Orthorhombic Au2Ta2P3Cl3 from first principles

This crystal was built from Ag2Ta2P3Cl3 (Amm2; itself made from AgTaS3 by substitution) by replacing Ag by Au.

Method
VASP relaxed the cell in PBE, with PBE PAW potentials (P, Cl, Ta_pv, Au), a 520 eV cutoff, Gaussian smearing of 0.1 eV. A copy was also relaxed with the machine-learned potential MACE-MPA-0.

Computing times, on virtual CPUs of a shared server
Method | k-points | One run
PBE (VASP) | 10×10×4 | 2.7 min on 6 CPUs
SCAN (VASP) | 10×10×4 | 4.3 min on 8 CPUs
MACE-MPA-0 | n/a | under 1 s on 1 CPU
One run is the wall time to compute the 10-atom cell from scratch, at fixed geometry with those k-points, plus any analysis of its bands, orbitals and charges, which differs between methods.

A machine-learned potential finds that this structure, once disturbed, distorts and gains at least 40 meV per atom. The density of states is a broadened average over interpolated bands, and can be 20% or more from the value at the Fermi level itself. The formation energy's elemental references include orthorhombic P.

Structure
data_Au2Ta2P3Cl3
_symmetry_space_group_name_H-M 'Amm2'
_symmetry_Int_Tables_number 38
_cell_length_a 9.18
_cell_length_b 3.209
_cell_length_c 13.301
_cell_angle_alpha 90
_cell_angle_beta 90
_cell_angle_gamma 90
loop_
_atom_site_label
_atom_site_fract_x
_atom_site_fract_y
_atom_site_fract_z
P1 0.2978 0 0.3343
P2 0.5 0 0.1254
Cl1 0.1542 0 0.659
Cl2 0 0 0.9037
Au1 0.346 0 0.9753
Ta1 0.5 0 0.7699
Ta2 0 0 0.2639

Stability
At 0 K, MACE-MPA-0 finds it unstable, with imaginary vibration in a supercell of 80 atoms (down to 43i cm⁻¹).

Properties
Method | Formation energy (eV/atom) | Volume per atom (Å³) | Bulk modulus (GPa) | Density of states at E_F (states/eV per atom)
PBE | −0.367 | 19.59 | n/a | 0.40
MACE-MPA-0 | −0.405 | 19.63 | 58 | n/a

It has no band gap in PBE, and the states at the Fermi level are mainly Ta d, P p and Au d.